Relaxed structures: CdSnPAs

One point defect at a time was put into CdSnPAs: P vacancy; As-on-Cd antisite. The perfect cell has 32 atoms. Its lattice was held, and the atoms relaxed.

A neutral P vacancy in CdSnPAs (P1), 32-atom cell, spin-polarized, relaxed in r2SCAN:
31
Lattice="0.0056 8.5424 0 8.5048 -4.2657 -5.8921 -8.568 4.2657 -5.908" pbc="T T T"
P -0.026 3.274 -10.311
As 0.016 7.494 -10.331
Sn 2.177 -0.949 -8.865
Sn -2.087 3.243 -8.831
Cd 2.096 3.18 -8.846
Cd -2.182 7.494 -8.833
P 2.043 1.076 -7.375
P -2.194 5.35 -7.382
As -6.407 5.383 -7.354
As 2.206 5.424 -7.383
P -6.461 9.516 -7.361
As -2.086 1.116 -7.317
Cd -0.025 5.026 -6.118
Cd 4.182 1.231 -5.995
Cd 8.408 -3.091 -5.888
Sn -4.231 5.348 -5.853
Sn 4.362 5.31 -5.906
Sn -8.549 9.594 -5.904
Cd -4.319 9.637 -5.89
Sn 0.044 0.722 -5.747
As 4.367 -1.011 -4.504
As 0.018 3.06 -4.421
P -4.27 3.243 -4.439
P 4.278 3.264 -4.419
As -4.135 7.476 -4.35
Sn -1.755 7.537 -3.122
Sn 2.188 3.236 -2.995
Cd -2.178 3.166 -2.896
Cd 2.476 -1.155 -2.713
As -2.084 5.422 -1.52
P -2.129 9.542 -1.527

A neutral P vacancy in CdSnPAs (P1), 32-atom cell, spin-polarized, relaxed in PBEsol:
31
Lattice="-0.0013 8.4847 0.0003 8.4503 -4.2438 -5.8745 -8.5124 4.2434 -5.8891" pbc="T T T"
P -0.021 3.24 -10.275
As -0.004 7.459 -10.302
Sn 2.169 -0.947 -8.843
Sn -2.081 3.229 -8.792
Cd 2.06 3.152 -8.805
Cd -2.175 7.444 -8.804
P -2.174 5.338 -7.351
As 2.181 5.373 -7.359
As -2.084 1.093 -7.282
P 2.038 1.071 -7.347
As -6.384 5.335 -7.327
P -6.411 9.461 -7.336
Cd -0.031 5.003 -6.091
Cd 4.156 1.237 -5.989
Cd 8.349 -3.066 -5.869
Sn 4.341 5.274 -5.889
Sn -8.502 9.534 -5.888
Cd -4.308 9.563 -5.867
Sn -4.21 5.318 -5.825
Sn 0.044 0.688 -5.719
As 4.329 -0.979 -4.501
As -0.001 3.037 -4.416
P -4.226 3.202 -4.431
P 4.264 3.226 -4.406
As -4.117 7.439 -4.305
Sn -1.709 7.495 -3.135
Sn 2.169 3.208 -2.99
Cd -2.168 3.144 -2.892
Cd 2.456 -1.153 -2.715
As -2.085 5.382 -1.536
P -2.101 9.489 -1.533

A neutral As-on-Cd antisite in CdSnPAs (P1), 32-atom cell, relaxed in r2SCAN:
32
Lattice="0.0056 8.5424 0 8.5048 -4.2657 -5.8921 -8.568 4.2657 -5.908" pbc="T T T"
Cd -0.072 1.139 -11.787
P 0.031 3.241 -10.322
As 0.08 7.453 -10.334
Sn -2.081 3.311 -8.919
Cd -2.137 7.348 -8.883
Sn 2.185 -1.043 -8.793
Cd 2.099 3.057 -8.798
As -2.191 1.094 -7.493
P -6.279 9.568 -7.479
As -6.359 5.316 -7.356
P -2.134 5.3 -7.356
As 2.175 5.306 -7.378
P 2.003 0.997 -7.259
As 4.231 1.3 -5.984
Sn -0.107 1.037 -5.893
Sn -4.197 5.304 -5.879
Sn 4.335 5.316 -5.912
Cd -0.016 5.418 -5.893
Sn -8.276 9.562 -5.916
Cd -4.275 9.693 -5.867
As 4.321 -0.911 -4.569
P 4.283 3.177 -4.459
As 0.009 3.203 -4.417
P -4.252 3.253 -4.381
As -4.21 7.457 -4.395
P -0.031 7.518 -4.417
Sn 2.193 3.168 -2.964
Cd 2.129 7.452 -3.013
Cd -2.162 3.132 -2.883
Sn -2.053 7.453 -2.902
P -2.1 9.535 -1.466
As -1.929 5.321 -1.357

A neutral As-on-Cd antisite in CdSnPAs (P1), 32-atom cell, relaxed in PBEsol:
32
Lattice="-0.0013 8.4847 0.0003 8.4503 -4.2438 -5.8745 -8.5124 4.2434 -5.8891" pbc="T T T"
Cd -0.076 1.138 -11.748
P 0.048 3.206 -10.286
As 0.057 7.417 -10.305
Sn -2.068 3.295 -8.896
Cd -2.13 7.291 -8.853
Sn 2.172 -1.056 -8.769
Cd 2.087 3.004 -8.769
As -2.187 1.075 -7.478
P -6.227 9.539 -7.459
As 2.138 5.232 -7.359
As -6.337 5.274 -7.329
P -2.108 5.278 -7.329
P 2.013 0.979 -7.23
As 4.205 1.31 -5.975
Sn -0.107 1.035 -5.873
Sn -4.171 5.271 -5.86
Sn 4.298 5.283 -5.894
Cd -0.021 5.391 -5.874
Sn -8.219 9.502 -5.897
Cd -4.252 9.639 -5.854
As 4.276 -0.875 -4.563
P -4.212 3.218 -4.371
As -0.008 3.205 -4.4
P 4.265 3.172 -4.419
As -4.202 7.429 -4.386
P -0.025 7.457 -4.402
Cd 2.108 7.409 -3.011
Cd -2.155 3.088 -2.88
Sn 2.173 3.157 -2.945
Sn -2.047 7.392 -2.89
P -2.08 9.474 -1.457
As -1.935 5.251 -1.354
